Relaxed structures: In2PSb

In In2PSb at 3 GPa, every In atom was replaced by Al or Ga. Each began in the structure of In2PSb, and the atoms and the lattice relaxed at 3 GPa within its symmetry.

In2PSb (P3m1), at 3 GPa, relaxed in PBEsol (GPAW):
{"group": "P3m1", "cell": {"a": 4.278, "c": 7.092}, "sites": [["In", "1b", "1/3", "2/3", 0.024], ["In", "1c", "2/3", "1/3", 0.4793], ["P", "1b", "1/3", "2/3", 0.3779], ["Sb", "1c", "2/3", "1/3", 0.8688]]}

In2PSb (P3m1), at 3 GPa, relaxed in PBE (CP2K):
{"group": "P3m1", "cell": {"a": 4.361, "c": 7.225}, "sites": [["In", "1b", "1/3", "2/3", 0.0243], ["In", "1c", "2/3", "1/3", 0.4788], ["P", "1b", "1/3", "2/3", 0.3776], ["Sb", "1c", "2/3", "1/3", 0.8694]]}

Al2PSb (P3m1), at 3 GPa, relaxed in LDA (VASP):
{"group": "P3m1", "cell": {"a": 4.014, "c": 6.654}, "sites": [["Al", "1b", "1/3", "2/3", 0.0271], ["Al", "1c", "2/3", "1/3", 0.476], ["P", "1b", "1/3", "2/3", 0.3787], ["Sb", "1c", "2/3", "1/3", 0.8682]]}

Al2PSb (P3m1), at 3 GPa, relaxed in PBEsol (GPAW):
{"group": "P3m1", "cell": {"a": 4.033, "c": 6.679}, "sites": [["Al", "1b", "1/3", "2/3", 0.0265], ["Al", "1c", "2/3", "1/3", 0.4763], ["P", "1b", "1/3", "2/3", 0.3787], ["Sb", "1c", "2/3", "1/3", 0.8684]]}

Al2PSb (P3m1), at 3 GPa, relaxed in PBE (CP2K):
{"group": "P3m1", "cell": {"a": 4.071, "c": 6.743}, "sites": [["Al", "1b", "1/3", "2/3", 0.0266], ["Al", "1c", "2/3", "1/3", 0.4763], ["P", "1b", "1/3", "2/3", 0.3775], ["Sb", "1c", "2/3", "1/3", 0.8696]]}

Ga2PSb (P3m1), at 3 GPa, relaxed in LDA (VASP):
{"group": "P3m1", "cell": {"a": 3.976, "c": 6.606}, "sites": [["Ga", "1b", "1/3", "2/3", 0.0255], ["Ga", "1c", "2/3", "1/3", 0.4785], ["P", "1b", "1/3", "2/3", 0.3758], ["Sb", "1c", "2/3", "1/3", 0.8702]]}

Ga2PSb (P3m1), at 3 GPa, relaxed in PBEsol (GPAW):
{"group": "P3m1", "cell": {"a": 4.024, "c": 6.675}, "sites": [["Ga", "1b", "1/3", "2/3", 0.0235], ["Ga", "1c", "2/3", "1/3", 0.4798], ["P", "1b", "1/3", "2/3", 0.3762], ["Sb", "1c", "2/3", "1/3", 0.8704]]}
